Relaxed structures: Y2Cu3Ga2

In Y2Cu3Ga2, a fraction x of the Ga atoms was replaced by Al. Every composition used one cell of 7 atoms with 2 of these sites, and the atoms and the lattice relaxed.

Y2Cu3Ga2 (C2/m), relaxed in PBEsol (our DFT code):
{"group": "C2/m", "cell": {"a": 10.162, "b": 4.085, "c": 6.362, "beta": 113.45}, "sites": [["Cu", "2a", 0, 0, 0], ["Cu", "4i", 0.0982, 0, 0.422], ["Ga", "4i", 0.1473, 0.5, 0.2411], ["Y", "4i", 0.1438, 0.5, 0.7617]]}

Y2Cu3Ga2 (C2/m), relaxed in GAM (VASP):
{"group": "C2/m", "cell": {"a": 10.264, "b": 4.289, "c": 6.425, "beta": 112.26}, "sites": [["Cu", "2a", 0, 0, 0], ["Cu", "4i", 0.1044, 0, 0.4288], ["Ga", "4i", 0.1438, 0.5, 0.2385], ["Y", "4i", 0.1483, 0.5, 0.7661]]}

Y2Cu3Ga2 (C2/m), relaxed in r2SCAN+SOC (our DFT code):
{"group": "C2/m", "cell": {"a": 10.257, "b": 4.143, "c": 6.365, "beta": 112.81}, "sites": [["Cu", "2a", 0, 0, 0], ["Cu", "4i", 0.097, 0, 0.4192], ["Ga", "4i", 0.1463, 0.5, 0.2413], ["Y", "4i", 0.1447, 0.5, 0.7591]]}

Y2Cu3Ga2 (C2/m), relaxed in HSE06 (our DFT code):
{"group": "C2/m", "cell": {"a": 10.313, "b": 4.198, "c": 6.388, "beta": 112.46}, "sites": [["Cu", "2a", 0, 0, 0], ["Cu", "4i", 0.0995, 0, 0.4211], ["Ga", "4i", 0.1449, 0.5, 0.2381], ["Y", "4i", 0.1458, 0.5, 0.7589]]}

Y2Cu3Ga2 (C2/m), relaxed in LDA (SIESTA):
{"group": "C2/m", "cell": {"a": 10.015, "b": 4.052, "c": 6.282, "beta": 113.29}, "sites": [["Cu", "2a", 0, 0, 0], ["Cu", "4i", 0.0978, 0, 0.4229], ["Ga", "4i", 0.1483, 0.5, 0.2405], ["Y", "4i", 0.1433, 0.5, 0.7622]]}

Y2Cu3AlGa (Cm), relaxed in PBEsol (our DFT code):
{"group": "Cm", "cell": {"a": 10.333, "b": 4.07, "c": 6.427, "beta": 114.87}, "sites": [["Al", "2a", 0.3556, 0, 0.7572], ["Cu", "2a", 0.0984, 0, 0.424], ["Cu", "2a", 0.4035, 0.5, 0.577], ["Cu", "2a", 0.4977, 0.5, 0.9996], ["Ga", "2a", 0.1449, 0.5, 0.2399], ["Y", "2a", 0.1442, 0.5, 0.7629], ["Y", "2a", 0.3557, 0, 0.2395]]}

Y2Cu3AlGa (Cm), relaxed in GAM (VASP):
{"group": "Cm", "cell": {"a": 10.33, "b": 4.268, "c": 6.44, "beta": 113.4}, "sites": [["Al", "2a", 0.3609, 0, 0.7636], ["Cu", "2a", 0.1077, 0, 0.433], ["Cu", "2a", 0.3942, 0.5, 0.5706], ["Cu", "2a", 0.497, 0.5, 0.9996], ["Ga", "2a", 0.1395, 0.5, 0.2325], ["Y", "2a", 0.1506, 0.5, 0.7667], ["Y", "2a", 0.35, 0, 0.234]]}

Y2Cu3AlGa (Cm), relaxed in r2SCAN+SOC (our DFT code):
{"group": "Cm", "cell": {"a": 10.423, "b": 4.125, "c": 6.447, "beta": 114.6}, "sites": [["Al", "2a", 0.359, 0, 0.761], ["Cu", "2a", 0.0991, 0, 0.4225], ["Cu", "2a", 0.4038, 0.5, 0.5796], ["Cu", "2a", 0.4966, 0.5, 0.9999], ["Ga", "2a", 0.1415, 0.5, 0.2354], ["Y", "2a", 0.1461, 0.5, 0.7588], ["Y", "2a", 0.3539, 0, 0.2428]]}

Y2Cu3AlGa (Cm), relaxed in HSE06 (our DFT code):
{"group": "Cm", "cell": {"a": 10.468, "b": 4.188, "c": 6.436, "beta": 113.74}, "sites": [["Al", "2a", 0.3588, 0, 0.761], ["Cu", "2a", 0.1011, 0, 0.424], ["Cu", "2a", 0.4012, 0.5, 0.578], ["Cu", "2a", 0.4974, 0.5, 0], ["Ga", "2a", 0.1419, 0.5, 0.2353], ["Y", "2a", 0.1467, 0.5, 0.7595], ["Y", "2a", 0.353, 0, 0.2422]]}

Y2Cu3AlGa (Cm), relaxed in LDA (SIESTA):
{"group": "Cm", "cell": {"a": 10.173, "b": 4.037, "c": 6.344, "beta": 114.75}, "sites": [["Al", "2a", 0.3551, 0, 0.7578], ["Cu", "2a", 0.0977, 0, 0.4249], ["Cu", "2a", 0.404, 0.5, 0.5765], ["Cu", "2a", 0.4974, 0.5, 0.9996], ["Ga", "2a", 0.1456, 0.5, 0.2389], ["Y", "2a", 0.1443, 0.5, 0.7636], ["Y", "2a", 0.3559, 0, 0.2389]]}

Y2Cu3Al2 (C2/m), relaxed in PBEsol (our DFT code):
{"group": "C2/m", "cell": {"a": 10.531, "b": 4.045, "c": 6.488, "beta": 116.1}, "sites": [["Al", "4i", 0.1446, 0.5, 0.2463], ["Cu", "2a", 0, 0, 0], ["Cu", "4i", 0.096, 0, 0.425], ["Y", "4i", 0.1432, 0.5, 0.7631]]}

Y2Cu3Al2 (C2/m), relaxed in GAM (VASP):
{"group": "C2/m", "cell": {"a": 10.394, "b": 4.257, "c": 6.453, "beta": 114.6}, "sites": [["Al", "4i", 0.1345, 0.5, 0.2301], ["Cu", "2a", 0, 0, 0], ["Cu", "4i", 0.1093, 0, 0.4335], ["Y", "4i", 0.1524, 0.5, 0.7668]]}

Y2Cu3Al2 (C2/m), relaxed in r2SCAN+SOC (our DFT code):
{"group": "C2/m", "cell": {"a": 10.588, "b": 4.108, "c": 6.508, "beta": 115.92}, "sites": [["Al", "4i", 0.14, 0.5, 0.2396], ["Cu", "2a", 0, 0, 0], ["Cu", "4i", 0.0983, 0, 0.4239], ["Y", "4i", 0.1455, 0.5, 0.759]]}

Y2Cu3Al2 (C2/m), relaxed in HSE06 (our DFT code):
{"group": "C2/m", "cell": {"a": 10.638, "b": 4.171, "c": 6.491, "beta": 115.01}, "sites": [["Al", "4i", 0.1392, 0.5, 0.2373], ["Cu", "2a", 0, 0, 0], ["Cu", "4i", 0.1004, 0, 0.425], ["Y", "4i", 0.147, 0.5, 0.7588]]}

Y2Cu3Al2 (C2/m), relaxed in LDA (SIESTA):
{"group": "C2/m", "cell": {"a": 10.358, "b": 4.017, "c": 6.404, "beta": 116.01}, "sites": [["Al", "4i", 0.1447, 0.5, 0.2447], ["Cu", "2a", 0, 0, 0], ["Cu", "4i", 0.0952, 0, 0.4253], ["Y", "4i", 0.1436, 0.5, 0.7637]]}
